Relaxed structures: FeMnPt3Ni

In FeMnPt3Ni at 2 GPa, every Fe atom was replaced by Cr, Ru or Pd. Each began in the structure of FeMnPt3Ni, and the atoms and the lattice relaxed at 2 GPa within its symmetry.

FeMnPt3Ni (P4mm), at 2 GPa, spin-polarized, not the ground state, relaxed in r2SCAN (VASP):
{"group": "P4mm", "cell": {"a": 2.768, "c": 10.862}, "sites": [["Fe", "1a", 0, 0, 0.3289], ["Mn", "1a", 0, 0, 0.669], ["Ni", "1a", 0, 0, 0.0018], ["Pt", "1b", 0.5, 0.5, 0.1642], ["Pt", "1b", 0.5, 0.5, 0.4945], ["Pt", "1b", 0.5, 0.5, 0.8415]]}

FeMnPt3Ni (P4mm), at 2 GPa, spin-polarized, not the ground state, relaxed in PBEsol (GPAW):
{"group": "P4mm", "cell": {"a": 2.702, "c": 10.939}, "sites": [["Fe", "1a", 0, 0, 0.3299], ["Mn", "1a", 0, 0, 0.6692], ["Ni", "1a", 0, 0, 0.001], ["Pt", "1b", 0.5, 0.5, 0.1642], ["Pt", "1b", 0.5, 0.5, 0.4979], ["Pt", "1b", 0.5, 0.5, 0.8377]]}

RuMnPt3Ni (P4mm), at 2 GPa, spin-polarized, relaxed in r2SCAN (VASP) (doubtful):
{"group": "P4mm", "cell": {"a": 2.746, "c": 11.158}, "sites": [["Mn", "1a", 0, 0, 0.6729], ["Ni", "1a", 0, 0, 0.0006], ["Pt", "1b", 0.5, 0.5, 0.1576], ["Pt", "1b", 0.5, 0.5, 0.5005], ["Pt", "1b", 0.5, 0.5, 0.842], ["Ru", "1a", 0, 0, 0.3264]]}

RuMnPt3Ni (P4mm), at 2 GPa, spin-polarized, relaxed in PBEsol (GPAW):
{"group": "P4mm", "cell": {"a": 2.708, "c": 11.1}, "sites": [["Mn", "1a", 0, 0, 0.6725], ["Ni", "1a", 0, 0, 0.9999], ["Pt", "1b", 0.5, 0.5, 0.1594], ["Pt", "1b", 0.5, 0.5, 0.5024], ["Pt", "1b", 0.5, 0.5, 0.8383], ["Ru", "1a", 0, 0, 0.3275]]}
